Relaxed structures: Sc4O5

One point defect at a time was put into Sc4O5: O vacancy (5-fold site); H interstitial. The perfect cell has 36 atoms. Its lattice was held, and the atoms relaxed.

Sc4O5 (I4/m), relaxed in PBEsol:
{"group": "I4/m", "cell": {"a": 6.899, "c": 4.311}, "sites": [["O", "2a", 0, 0, 0], ["O", "8h", 0.1017, 0.6862, 0.5], ["Sc", "8h", 0.1054, 0.7081, 0]]}

A neutral O vacancy (5-fold site) in Sc4O5 (I4/m), 36-atom cell, relaxed in r2SCAN:
35
Lattice="6.9473 0 -4.3348 0 6.9473 4.3348 6.9473 0 4.3348" pbc="T T T"
O 9.136 0.724 -2.184
O 6.235 2.201 -2.161
O 6.967 0.001 0
Sc 1.956 0.711 0
Sc 8.981 0.732 0
O 11.147 1.266 0
Sc 6.244 2.02 0
O 8.247 2.761 0
O 5.668 4.169 0
Sc 7.68 4.905 0
O 6.932 6.929 0
Sc 11.154 1.447 2.124
O 9.136 0.724 2.184
Sc 4.207 1.447 2.21
O 6.235 2.201 2.161
Sc 1.448 2.742 2.162
Sc 8.395 2.742 2.173
O 3.478 3.47 2.173
O 10.426 3.47 2.162
Sc 5.496 4.212 2.181
Sc 12.443 4.212 2.153
O 7.662 4.76 2.168
Sc 2.739 5.511 2.174
Sc 9.687 5.511 2.161
O 4.754 6.218 2.156
Sc 6.214 2.029 4.335
O 8.236 2.763 4.335
O 5.667 4.186 4.335
Sc 7.676 4.939 4.335
O 2.757 5.654 4.335
O 9.714 5.66 4.335
Sc 11.866 6.201 4.335
Sc 4.92 6.26 4.335
O 7.662 4.76 6.502
O 4.754 6.218 6.514

A neutral O vacancy (5-fold site) in Sc4O5 (I4/m), 36-atom cell, relaxed in PBEsol:
35
Lattice="6.899 0 -4.3112 0 6.899 4.3112 6.899 0 4.3112" pbc="T T T"
O 9.064 0.715 -2.173
O 6.193 2.173 -2.146
O 6.911 0.002 0
Sc 1.941 0.705 0
Sc 8.919 0.722 0
O 11.063 1.269 0
Sc 6.207 2.016 0
O 8.197 2.744 0
O 5.619 4.136 0
Sc 7.626 4.871 0
O 6.885 6.883 0
Sc 11.072 1.44 2.107
O 6.193 2.173 2.146
Sc 1.434 2.725 2.148
O 10.353 3.446 2.15
Sc 12.362 4.18 2.147
Sc 9.623 5.476 2.15
O 4.731 6.183 2.149
O 9.064 0.715 2.173
Sc 4.173 1.44 2.205
Sc 8.333 2.725 2.164
O 3.454 3.446 2.162
Sc 5.463 4.18 2.164
O 7.606 4.736 2.155
Sc 2.724 5.476 2.162
Sc 6.173 2.02 4.311
O 8.19 2.748 4.311
O 5.617 4.157 4.311
Sc 7.623 4.898 4.311
O 2.746 5.608 4.311
O 9.65 5.611 4.311
Sc 4.886 6.2 4.311
Sc 11.781 6.161 4.311
O 7.606 4.736 6.467
O 4.731 6.183 6.473

A neutral H interstitial in Sc4O5 (I4/m), 36-atom cell, relaxed in r2SCAN:
37
Lattice="6.9473 0 -4.3348 0 6.9473 4.3348 6.9473 0 4.3348" pbc="T T T"
O 6.167 2.207 -2.161
O 9.112 0.755 -2.125
O 11.231 1.233 -0.055
O 8.052 2.826 -0.062
O 6.903 0.019 0.019
Sc 1.989 0.726 0.04
O 4.14 1.285 0.005
Sc 6.145 2.035 0.006
O 5.63 4.209 0.039
Sc 7.641 4.94 0.034
Sc 8.953 0.801 0.086
O 6.914 6.945 0.057
H 9.742 2.208 1.008
Sc 11.038 1.492 2.144
Sc 4.185 1.454 2.185
O 6.212 2.2 2.182
Sc 8.408 2.74 2.164
Sc 1.413 2.762 2.183
O 3.441 3.471 2.2
Sc 5.476 4.217 2.204
Sc 12.417 4.236 2.203
O 7.632 4.754 2.2
Sc 2.699 5.502 2.207
Sc 9.657 5.525 2.233
O 4.715 6.248 2.197
O 9.018 0.597 2.295
O 10.44 3.621 2.379
Sc 6.207 2.032 4.354
O 8.201 2.769 4.353
O 5.631 4.194 4.368
Sc 7.646 4.957 4.364
O 2.724 5.659 4.39
O 9.661 5.726 4.38
Sc 4.875 6.216 4.352
Sc 11.835 6.207 4.374
O 7.617 4.765 6.528
O 4.73 6.262 6.528

A neutral H interstitial in Sc4O5 (I4/m), 36-atom cell, relaxed in PBEsol:
37
Lattice="6.899 0 -4.3112 0 6.899 4.3112 6.899 0 4.3112" pbc="T T T"
O 6.864 -0.001 -4.256
O 9.039 0.744 -2.113
O 6.131 2.182 -2.145
O 11.14 1.238 -0.051
O 8.014 2.808 -0.056
O 6.856 0.018 0.021
Sc 1.978 0.721 0.038
O 4.109 1.285 0.007
Sc 6.108 2.022 0.008
O 5.582 4.175 0.038
Sc 7.585 4.905 0.036
Sc 8.893 0.789 0.085
H 9.681 2.202 0.997
Sc 10.965 1.473 2.137
Sc 4.153 1.441 2.173
O 6.172 2.177 2.172
Sc 1.401 2.744 2.171
Sc 8.343 2.722 2.155
O 3.417 3.448 2.187
Sc 5.439 4.186 2.191
Sc 12.332 4.202 2.19
O 7.574 4.73 2.189
Sc 2.683 5.466 2.195
Sc 9.591 5.489 2.217
O 4.692 6.209 2.186
O 8.948 0.596 2.276
O 10.363 3.587 2.353
Sc 6.164 2.021 4.332
O 8.153 2.756 4.33
O 5.583 4.163 4.344
Sc 7.59 4.918 4.342
Sc 4.837 6.175 4.331
Sc 11.75 6.167 4.349
O 2.708 5.612 4.363
O 9.596 5.673 4.354
O 7.561 4.74 6.494
O 4.705 6.221 6.494
